Relaxed structures: In3GaN4

In In3GaN4, a fraction x of the In atoms was replaced by Al. Every composition used one cell of 8 atoms with 3 of these sites, and the atoms and the lattice relaxed.

In3GaN4 (I-42m), relaxed in vdW-DF3-opt1 (Quantum ESPRESSO):
{"group": "I-42m", "cell": {"a": 4.876, "c": 9.713}, "sites": [["Ga", "2b", 0, 0, 0.5], ["In", "2a", 0, 0, 0], ["In", "4d", 0, 0.5, 0.25], ["N", "8i", 0.2325, 0.2325, 0.6176]]}

In3GaN4 (I-42m), relaxed in LDA (GPAW):
{"group": "I-42m", "cell": {"a": 4.827, "c": 9.62}, "sites": [["Ga", "2b", 0, 0, 0.5], ["In", "2a", 0, 0, 0], ["In", "4d", 0, 0.5, 0.25], ["N", "8i", 0.2351, 0.2351, 0.6187]]}

In3GaN4 (I-42m), relaxed in LAK (VASP):
{"group": "I-42m", "cell": {"a": 4.932, "c": 9.857}, "sites": [["Ga", "2b", 0, 0, 0.5], ["In", "2a", 0, 0, 0], ["In", "4d", 0, 0.5, 0.25], ["N", "8i", 0.2322, 0.2322, 0.6176]]}

In3GaN4 (I-42m), relaxed in BLYP+D3(BJ) (SIESTA):
{"group": "I-42m", "cell": {"a": 4.947, "c": 9.844}, "sites": [["Ga", "2b", 0, 0, 0.5], ["In", "2a", 0, 0, 0], ["In", "4d", 0, 0.5, 0.25], ["N", "8i", 0.2319, 0.2319, 0.6174]]}

AlIn2GaN4 (I-4), relaxed in r2SCAN (VASP):
{"group": "I-4", "cell": {"a": 4.743, "c": 9.278}, "sites": [["Al", "2d", 0, 0.5, 0.75], ["Ga", "2b", 0, 0, 0.5], ["In", "2a", 0, 0, 0], ["In", "2c", 0, 0.5, 0.25], ["N", "8g", 0.2076, 0.256, 0.6279]]}

AlIn2GaN4 (I-4), relaxed in vdW-DF3-opt1 (Quantum ESPRESSO):
{"group": "I-4", "cell": {"a": 4.742, "c": 9.293}, "sites": [["Al", "2d", 0, 0.5, 0.75], ["Ga", "2b", 0, 0, 0.5], ["In", "2a", 0, 0, 0], ["In", "2c", 0, 0.5, 0.25], ["N", "8g", 0.2088, 0.2556, 0.6277]]}

AlIn2GaN4 (I-4), relaxed in LDA (GPAW):
{"group": "I-4", "cell": {"a": 4.696, "c": 9.237}, "sites": [["Al", "2d", 0, 0.5, 0.75], ["Ga", "2b", 0, 0, 0.5], ["In", "2a", 0, 0, 0], ["In", "2c", 0, 0.5, 0.25], ["N", "8g", 0.2125, 0.2572, 0.6284]]}

AlIn2GaN4 (I-4), relaxed in LAK (VASP):
{"group": "I-4", "cell": {"a": 4.789, "c": 9.362}, "sites": [["Al", "2d", 0, 0.5, 0.75], ["Ga", "2b", 0, 0, 0.5], ["In", "2a", 0, 0, 0], ["In", "2c", 0, 0.5, 0.25], ["N", "8g", 0.207, 0.2568, 0.6282]]}

AlIn2GaN4 (I-4), relaxed in BLYP+D3(BJ) (SIESTA):
{"group": "I-4", "cell": {"a": 4.791, "c": 9.346}, "sites": [["Al", "2d", 0, 0.5, 0.75], ["Ga", "2b", 0, 0, 0.5], ["In", "2a", 0, 0, 0], ["In", "2c", 0, 0.5, 0.25], ["N", "8g", 0.2065, 0.2568, 0.6282]]}

Al2InGaN4 (I-4), relaxed in r2SCAN (VASP):
{"group": "I-4", "cell": {"a": 4.569, "c": 9.041}, "sites": [["Al", "2a", 0, 0, 0], ["Al", "2d", 0, 0.5, 0.75], ["Ga", "2b", 0, 0, 0.5], ["In", "2c", 0, 0.5, 0.25], ["N", "8g", 0.219, 0.733, 0.8823]]}

Al2InGaN4 (I-4), relaxed in vdW-DF3-opt1 (Quantum ESPRESSO):
{"group": "I-4", "cell": {"a": 4.574, "c": 9.07}, "sites": [["Al", "2a", 0, 0, 0], ["Al", "2d", 0, 0.5, 0.75], ["Ga", "2b", 0, 0, 0.5], ["In", "2c", 0, 0.5, 0.25], ["N", "8g", 0.2202, 0.7333, 0.8821]]}

Al2InGaN4 (I-4), relaxed in BLYP+D3(BJ) (SIESTA):
{"group": "I-4", "cell": {"a": 4.595, "c": 9.094}, "sites": [["Al", "2a", 0, 0, 0], ["Al", "2d", 0, 0.5, 0.75], ["Ga", "2b", 0, 0, 0.5], ["In", "2c", 0, 0.5, 0.25], ["N", "8g", 0.217, 0.733, 0.8823]]}

Al3GaN4 (I-42m), relaxed in r2SCAN (VASP):
{"group": "I-42m", "cell": {"a": 4.402, "c": 8.799}, "sites": [["Al", "2a", 0, 0, 0], ["Al", "4d", 0, 0.5, 0.25], ["Ga", "2b", 0, 0, 0.5], ["N", "8i", 0.2431, 0.2431, 0.128]]}

Al3GaN4 (I-42m), relaxed in vdW-DF3-opt1 (Quantum ESPRESSO):
{"group": "I-42m", "cell": {"a": 4.417, "c": 8.831}, "sites": [["Al", "2a", 0, 0, 0], ["Al", "4d", 0, 0.5, 0.25], ["Ga", "2b", 0, 0, 0.5], ["N", "8i", 0.2434, 0.2434, 0.1278]]}

Al3GaN4 (I-42m), relaxed in BLYP+D3(BJ) (SIESTA):
{"group": "I-42m", "cell": {"a": 4.418, "c": 8.832}, "sites": [["Al", "2a", 0, 0, 0], ["Al", "4d", 0, 0.5, 0.25], ["Ga", "2b", 0, 0, 0.5], ["N", "8i", 0.2422, 0.2422, 0.1284]]}
